Crystal record: ZnGeN2 (R-3m)

The starting structure is that of AlN (Fm-3m), with Al replaced by equal parts of Zn and Ge in one ordered arrangement.

The geometry is from PBEsol (VASP, 520 eV cutoff) under symmetry constraints. Single-point runs followed with the hybrid HSE06@PBE (GPAW) and r2SCAN (GPAW). Values from the machine-learned potential PET-OMat-S follow a separate relaxation.

Computing times, on virtual CPUs of a shared server
Method | k-points | One run
PBEsol (VASP) | 12×12×12 | not given
r2SCAN (GPAW) | 12×12×12 | 9.7 min on 4 CPUs
HSE06@PBE (GPAW) | 7×7×7 | 5.3 min on 6 CPUs
PET-OMat-S | n/a | under 1 s on 1 CPU
One run is the wall time to compute the 4-atom cell from scratch, at fixed geometry with those k-points, plus any analysis of its bands, orbitals and charges, which differs between methods.

The HSE06@PBE k-mesh misses a band edge, which was reached by a step of 0.54 eV along the PBEsol bands. In PBEsol, the valence edge lies off the points of symmetry and was only roughly located, which at times puts the hole mass 10% or more off.

The crystal is trigonal (R-3m). Its primitive cell in extended XYZ format, in Å:
4
Lattice="-2.9565 0 0 1.4783 -2.5604 0 1.4783 0.8535 5.0242" pbc="T T T"
N 0 0 3.616
N 0 -1.707 1.408
Zn 0 0 0
Ge 1.478 -0.853 2.512

Zn has 6 N at 2.21 Å; Ge has 6 N at 2.03 Å.

Band gap (eV): PBEsol gives 0.75, HSE06@PBE gives 1.88, r2SCAN gives 1.21
Formation energy (eV/atom): PBEsol gives 0.055, PET-OMat-S gives 0.182
Volume per atom (Å³): PBEsol gives 9.51, PET-OMat-S gives 9.85
Bulk modulus (GPa): PBEsol gives 215, PET-OMat-S gives 193
Harmonic-mean electron mass (m_e): PBEsol gives 0.428, r2SCAN gives 0.356
Harmonic-mean hole mass (m_e): PBEsol gives 0.62, r2SCAN gives 0.62

In PBEsol the gap is indirect; the valence edge is mainly N p; the conduction edge is mainly Zn s and Ge s. Local-orbital PBE+D3(BJ) in the program SIESTA disagrees on the formation energy, giving −0.113 eV/atom.

A sample of this composition has been made, with a cell that fits Pna21 (Blanton et al., 2017).

At 0 K, PBEsol finds no imaginary vibration at the zone centre. In PBEsol it is unstable against its elements.